Relaxed structures: CaAgCuSi2

Films of CaAgCuSi2 with (100) faces were cut to different thicknesses. Each has the bulk's composition, and bare surfaces. The in-plane lattice was held at the bulk's, and all atoms relaxed.

CaAgCuSi2 (I-4m2), relaxed in PBEsol (our DFT code):
{"group": "I-4m2", "cell": {"a": 4.111, "c": 10.158}, "sites": [["Ag", "2d", 0, 0.5, 0.75], ["Ca", "2a", 0, 0, 0], ["Cu", "2c", 0, 0.5, 0.25], ["Si", "4e", 0, 0, 0.3861]]}

CaAgCuSi2 (I-4m2), relaxed in r2SCAN+rVV10+SOC (our DFT code):
{"group": "I-4m2", "cell": {"a": 4.127, "c": 10.206}, "sites": [["Ag", "2d", 0, 0.5, 0.75], ["Ca", "2a", 0, 0, 0], ["Cu", "2c", 0, 0.5, 0.25], ["Si", "4e", 0, 0, 0.3869]]}

The (100) surface of CaAgCuSi2 (I-4m2), 4.1 Å film, relaxed in r2SCAN (our DFT code):
10
Lattice="4.1458 0 0 0 10.2278 0 0 0 15.0556" pbc="T T F"
Ag 0 8.03 5.923
Si 2.073 9.385 6.185
Ca 2.073 4.547 6.649
Si 2.073 1.318 7.031
Cu 0 2.289 7.528
Cu 2.073 7.403 7.528
Si 0 6.432 8.024
Ca 0 9.661 8.406
Si 0 4.271 8.871
Ag 2.073 2.916 9.133

The (100) surface of CaAgCuSi2 (I-4m2), 4.1 Å film, relaxed in PBEsol (our DFT code):
10
Lattice="4.1111 0 0 0 10.1585 0 0 0 15.0556" pbc="T T F"
Ag 0 7.895 6.023
Si 2.056 9.266 6.183
Ca 2.056 4.602 6.667
Si 2.056 1.326 6.905
Cu 0 2.307 7.398
Cu 2.056 7.387 7.657
Si 0 6.405 8.151
Ca 0 9.682 8.389
Si 0 4.186 8.872
Ag 2.056 2.815 9.033

The (100) surface of CaAgCuSi2 (I-4m2), 4.1 Å film, relaxed in r2SCAN+rVV10+SOC (our DFT code):
10
Lattice="4.1274 0 0 0 10.2063 0 0 0 15.0556" pbc="T T F"
Ag 0 7.971 5.972
Si 2.064 9.344 6.178
Ca 2.064 4.575 6.648
Si 2.064 1.324 6.959
Cu 0 2.302 7.47
Cu 2.064 7.405 7.586
Si 0 6.427 8.096
Ca 0 9.678 8.408
Si 0 4.241 8.877
Ag 2.064 2.868 9.084

The (100) surface of CaAgCuSi2 (I-4m2), 4.1 Å film, relaxed in AM05 (SIESTA):
10
Lattice="4.119 0 0 0 10.1731 0 0 0 15.0556" pbc="T T F"
Ag 0 7.865 5.989
Si 2.06 9.282 6.148
Ca 2.06 4.61 6.693
Si 2.06 1.342 6.867
Cu 0 2.334 7.38
Cu 2.06 7.42 7.675
Si 0 6.429 8.189
Ca 0 9.696 8.362
Si 0 4.196 8.908
Ag 2.06 2.778 9.067

The (100) surface of CaAgCuSi2 (I-4m2), 6.2 Å film, relaxed in r2SCAN (our DFT code):
15
Lattice="4.1458 0 0 0 10.2278 0 0 0 17.1112" pbc="T T F"
Si 2.073 1.24 6.266
Si 2.073 9.169 6.376
Ca 2.073 5.063 6.642
Ag 0 7.837 6.606
Cu 0 2.332 6.728
Ag 2.073 2.5 8.556
Si 0 3.911 8.556
Si 0 6.276 8.556
Cu 2.073 7.628 8.556
Ca 0 10.224 8.556
Cu 0 2.332 10.383
Ca 2.073 5.063 10.469
Ag 0 7.837 10.506
Si 2.073 9.169 10.735
Si 2.073 1.24 10.845

The (100) surface of CaAgCuSi2 (I-4m2), 6.2 Å film, relaxed in PBEsol (our DFT code):
15
Lattice="4.1111 0 0 0 10.1585 0 0 0 17.1112" pbc="T T F"
Si 2.056 1.247 6.265
Si 2.056 9.097 6.4
Ca 2.056 5.029 6.649
Ag 0 7.77 6.609
Cu 0 2.328 6.727
Ag 2.056 2.468 8.556
Si 0 3.876 8.556
Si 0 6.241 8.556
Cu 2.056 7.586 8.556
Ca 0 10.154 8.556
Cu 0 2.328 10.385
Ca 2.056 5.029 10.462
Ag 0 7.77 10.502
Si 2.056 9.097 10.712
Si 2.056 1.247 10.846

The (100) surface of CaAgCuSi2 (I-4m2), 6.2 Å film, relaxed in r2SCAN+rVV10+SOC (our DFT code):
15
Lattice="4.1274 0 0 0 10.2063 0 0 0 17.1112" pbc="T T F"
Si 2.064 1.244 6.264
Si 2.064 9.149 6.377
Ca 2.064 5.047 6.631
Ag 0 7.816 6.616
Cu 0 2.334 6.732
Ag 2.064 2.488 8.556
Si 0 3.902 8.556
Si 0 6.26 8.556
Cu 2.064 7.615 8.556
Ca 0 10.204 8.556
Cu 0 2.334 10.38
Ca 2.064 5.047 10.481
Ag 0 7.816 10.495
Si 2.064 9.149 10.734
Si 2.064 1.244 10.847

The (100) surface of CaAgCuSi2 (I-4m2), 6.2 Å film, relaxed in AM05 (SIESTA):
15
Lattice="4.119 0 0 0 10.1731 0 0 0 17.1112" pbc="T T F"
Si 2.06 1.264 6.23
Si 2.06 9.122 6.409
Ag 0 7.758 6.584
Cu 0 2.355 6.715
Ca 2.06 5.018 6.661
Ag 2.06 2.44 8.556
Si 0 3.881 8.556
Si 0 6.245 8.556
Cu 2.06 7.615 8.556
Ca 0 10.169 8.556
Cu 0 2.355 10.396
Ca 2.06 5.018 10.45
Ag 0 7.758 10.527
Si 2.06 9.122 10.702
Si 2.06 1.264 10.881

The (100) surface of CaAgCuSi2 (I-4m2), 8.2 Å film, relaxed in r2SCAN (our DFT code):
20
Lattice="4.1458 0 0 0 10.2278 0 0 0 19.1668" pbc="T T F"
Si 2.073 1.369 6.336
Ag 0 7.926 6.522
Si 2.073 9.305 6.457
Ca 2.073 4.78 6.602
Cu 0 2.379 6.795
Si 0 6.193 8.319
Cu 2.073 7.66 8.379
Ca 0 0.056 8.627
Si 0 3.88 8.631
Ag 2.073 2.478 8.764
Ag 0 7.591 10.403
Ca 2.073 5.169 10.54
Si 2.073 8.994 10.536
Si 2.073 1.079 10.847
Cu 0 2.546 10.788
Cu 2.073 7.493 12.371
Ag 2.073 2.812 12.645
Ca 0 9.894 12.564
Si 0 4.191 12.71
Si 0 6.483 12.831

The (100) surface of CaAgCuSi2 (I-4m2), 8.2 Å film, relaxed in PBEsol (our DFT code):
20
Lattice="4.1111 0 0 0 10.1585 0 0 0 19.1668" pbc="T T F"
Si 2.056 1.354 6.343
Ag 0 7.844 6.539
Si 2.056 9.207 6.481
Ca 2.056 4.8 6.625
Cu 0 2.376 6.794
Si 0 6.173 8.359
Cu 2.056 7.606 8.414
Ca 0 0.041 8.624
Si 0 3.855 8.637
Ag 2.056 2.457 8.725
Ag 0 7.536 10.442
Ca 2.056 5.12 10.543
Si 2.056 8.935 10.53
Si 2.056 1.093 10.808
Cu 0 2.527 10.753
Cu 2.056 7.456 12.372
Ca 0 9.879 12.542
Ag 2.056 2.764 12.628
Si 0 4.128 12.686
Si 0 6.434 12.824

The (100) surface of CaAgCuSi2 (I-4m2), 8.2 Å film, relaxed in r2SCAN+rVV10+SOC (our DFT code):
20
Lattice="4.1274 0 0 0 10.2063 0 0 0 19.1668" pbc="T T F"
Si 2.064 1.36 6.338
Ag 0 7.894 6.534
Si 2.064 9.272 6.458
Ca 2.064 4.791 6.598
Cu 0 2.379 6.802
Si 0 6.186 8.338
Cu 2.064 7.648 8.397
Ca 0 0.05 8.624
Si 0 3.877 8.631
Ag 2.064 2.472 8.75
Ag 0 7.575 10.417
Ca 2.064 5.153 10.543
Si 2.064 8.98 10.536
Si 2.064 1.083 10.829
Cu 0 2.545 10.77
Cu 2.064 7.482 12.365
Ag 2.064 2.79 12.633
Ca 0 9.894 12.569
Si 0 4.169 12.709
Si 0 6.463 12.828

The (100) surface of CaAgCuSi2 (I-4m2), 8.2 Å film, relaxed in AM05 (SIESTA):
20
Lattice="4.119 0 0 0 10.1731 0 0 0 19.1668" pbc="T T F"
Si 2.06 1.389 6.319
Ag 0 7.856 6.514
Si 2.06 9.251 6.471
Ca 2.06 4.771 6.643
Cu 0 2.398 6.801
Si 0 6.165 8.333
Cu 2.06 7.608 8.4
Ca 0 0.044 8.618
Ag 2.06 2.444 8.748
Si 0 3.853 8.666
Ag 0 7.53 10.419
Ca 2.06 5.131 10.548
Si 2.06 8.94 10.501
Si 2.06 1.079 10.834
Cu 0 2.521 10.767
Cu 2.06 7.484 12.366
Ca 0 9.858 12.524
Ag 2.06 2.769 12.653
Si 0 4.165 12.696
Si 0 6.475 12.848
